Zn2SnSiO6 (R-3)

Zn2SnSiO6 was modelled from Zn2GeSiO6 (R3; itself made from ZnGeO3 by substitution) by rearranging the Si and Ge atoms into a pattern of space group R-3, then replacing Ge by Sn.

How was it computed?
The geometry is from PBEsol (VASP, 520 eV cutoff) under symmetry constraints. Values from the machine-learned potential MACE-MPA-0 follow a separate relaxation.

Computing times, on virtual CPUs of a shared server
Method | k-points | One run
PBEsol (VASP) | 5×5×5 | 4.8 min on 2 CPUs
MACE-MPA-0 | n/a | under 1 s on 1 CPU
One run is the wall time to compute the 20-atom cell from scratch, at fixed geometry with those k-points, plus any analysis of its bands, orbitals and charges, which differs between methods.

Where are the atoms?
The crystal is trigonal (R-3). Its primitive cell in extended XYZ format, in Å:
20
Lattice="-5.0293 0 0 2.5147 -4.3555 0 0 2.9037 9.3652" pbc="T T T"
O -1.005 1.467 8.236
O -3.501 0.169 3.316
O -3.256 0.137 8.236
O -0.618 -1.408 3.316
O -0.768 -1.604 8.236
O 1.604 -3.116 3.316
O 1.005 -1.467 5.812
O -1.528 -3.073 1.366
O -4.261 1.604 5.812
O -1.604 0.213 1.366
O -1.773 -0.137 5.812
O 0.618 -1.496 1.366
Si 0 -2.904 2.452
Si 0 0 2.231
Sn -2.515 -1.452 7.268
Sn -2.515 1.452 6.78
Zn 0 0 9.052
Zn -2.515 -1.452 4.128
Zn 0 0 4.996
Zn -2.515 -1.452 0.555

What does the calculation predict?
Method | Band gap (eV) | Formation energy (eV/atom) | Volume per atom (Å³) | Bulk modulus (GPa)
PBEsol | 2.26 | −1.862 | 10.26 | n/a
MACE-MPA-0 | n/a | −1.883 | 10.66 | 158

In PBEsol the gap is nearly direct in this ordered cell; the valence edge is mainly O p; the conduction edge is mainly O s and Zn s.

What is known of its stability?
At 0 K, MACE-MPA-0 finds no imaginary vibration in a supercell of 80 atoms.